Cubic Cr3As from first principles

The starting structure is a calculated one from the Alexandria database (agm002145190).

How was it computed?
r2SCAN: meta-GGA DFT (VASP), gave the structure
HSE06: hybrid DFT (VASP), at the r2SCAN geometry
RPA@r2SCAN: random-phase approximation (VASP), at the r2SCAN geometry

Computing times, on virtual CPUs of a shared AMD EPYC server
Method | k-points | One run
r2SCAN (VASP) | 8×8×8 | not given
r2SCAN (GPAW) | 8×8×8 | 9.9 min on 8 CPUs
rSCAN (VASP) | 8×8×8 | not given
HSE06 (VASP) | 8×8×8 | not given
RPA@r2SCAN (VASP) | n/a | not given
PBEsol+DMFT (w2dynamics) | 14×14×14 | not given
One run is the wall time to compute the 8-atom cell from scratch, at fixed geometry with those k-points, plus any analysis of its bands, orbitals and charges, which differs between methods. HSE06 (VASP) takes its exact exchange from every second k-point along each axis. The RPA's time for a cell covers about twenty starts of its program, on the primitive cell and several k-meshes, which count as one run. DMFT's k-points and times are for primitive cells, which can have fewer atoms, and one run covers its bands and all the iterations of its loop.

The properties listed below are for a state with no moment on Cr. The RPA's numerical error is about 5 meV per atom in a crystal with a clear gap and 15 in one without, or at times three times that, so it doesn't resolve smaller differences. Its formation energies count from magnetic elements whose own energies can be 0.1 to 0.2 eV per atom off. HSE06 tends to make a metal's bands too wide and its moments too large, so a GGA is often nearer to measurement. The density of states is a broadened average over interpolated bands, and can be 20% or more from the value at the Fermi level itself.

Where are the atoms?
The crystal is cubic (Pm-3n). Its primitive cell in POSCAR format:
Cr3As
1.0
4.535 0 0
0 4.535 0
0 0 4.535
Cr As
6 2
Direct
0.25 0 0.5
0.75 0 0.5
0.5 0.75 0
0.5 0.25 0
0 0.5 0.75
0 0.5 0.25
0 0 0
0.5 0.5 0.5

What does the calculation predict?
Property | Method and value
Formation energy (eV/atom) | r2SCAN gives 0.113, RPA@r2SCAN gives −0.116
Volume per atom (Å³) | r2SCAN gives 11.66
Density of states at E_F (states/eV per atom) | r2SCAN gives 0.76, HSE06 gives 0.45

It has no band gap in r2SCAN, and the states at the Fermi level are mainly Cr d. It has none in HSE06 either. Dynamical mean-field theory (PBEsol+DMFT in w2dynamics; U = 4.5 eV and J = 0.7 eV on Cr d; a static U of 2 eV on As p) describes the paramagnet at 600 K. Such results depend on U and J, and some true Mott insulators stay metals. The paramagnet is a Fermi liquid. It has a mass enhancement of 1.3 and no large unscreened d moment.

What is known of its stability?
At 0 K, SOGGA in the program VASP finds no imaginary vibration at the zone centre. In r2SCAN it is unstable against its elements.